Computed properties of Sc3Ni3Li2ZnAl3 (Imm2)

This crystal was derived from ScCuZnAl (F-43m) by replacing Cu by Ni, then replacing 66.7% of the Zn by Li in an ordered pattern.

How was it computed?
Our DFT code relaxed the cell in r2SCAN, with our DFT code's soft PAW datasets, plane waves to 500 eV, Gaussian smearing of 0.1 eV. That geometry also served for optB88-vdW (VASP). A copy was also relaxed with the machine-learned potential PET-OMat-S.

Computing times, on virtual CPUs of a shared Intel Xeon server
Method | k-points | One run
r2SCAN (our DFT code) | 8×8×8 | 2.3 min on 2 CPUs
optB88-vdW (VASP) | 8×8×8 | not given
r2SCAN+rVV10 (our DFT code) | 8×8×8 | 1.8 min on 2 CPUs
PET-OMat-S | n/a | under 1 s on 1 CPU
One run is the wall time to compute the 12-atom cell from scratch, at fixed geometry with those k-points, plus any analysis of its bands, orbitals and charges, which differs between methods.

The properties listed below are for a state with no moment on Ni. The density of states is a broadened average over interpolated bands, and can be 20% or more from the value at the Fermi level itself.

Where are the atoms?
data_Sc3Ni3Li2ZnAl3
_symmetry_space_group_name_H-M 'Imm2'
_symmetry_Int_Tables_number 44
_cell_length_a 4.325
_cell_length_b 13.039
_cell_length_c 6.179
_cell_angle_alpha 90
_cell_angle_beta 90
_cell_angle_gamma 90
loop_
_atom_site_label
_atom_site_fract_x
_atom_site_fract_y
_atom_site_fract_z
Al1 0 0.335 0.5008
Al2 0 0 0.5005
Sc1 0 0 0.9911
Sc2 0 0.33 0.0043
Ni1 0 0.5 0.2451
Ni2 0 0.1643 0.25
Li1 0 0.1667 0.7486
Zn1 0.5 0 0.256

What is known of its stability?
At 0 K, PBEsol in our DFT code finds no imaginary vibration at the zone centre. Its r2SCAN energy of mixing from ScNiZnAl and ScNiLiAl in the F-43m structure is −9 meV/atom.

What does the calculation predict?
Property | r2SCAN | PET-OMat-S | optB88-vdW
Formation energy (eV/atom) | −0.481 | −0.468 | n/a
Volume per atom (Å³) | 14.52 | 14.79 | n/a
Bulk modulus (GPa) | 102 | 93 | n/a
Density of states within 0.4 eV of E_F (states/eV per atom) | 0.57 | n/a | 0.62

It has no band gap in r2SCAN, and the states at the Fermi level are mainly Sc d, Al p and Ni d. PBEsol in the program GPAW has no result, as it didn't converge within the allowed steps.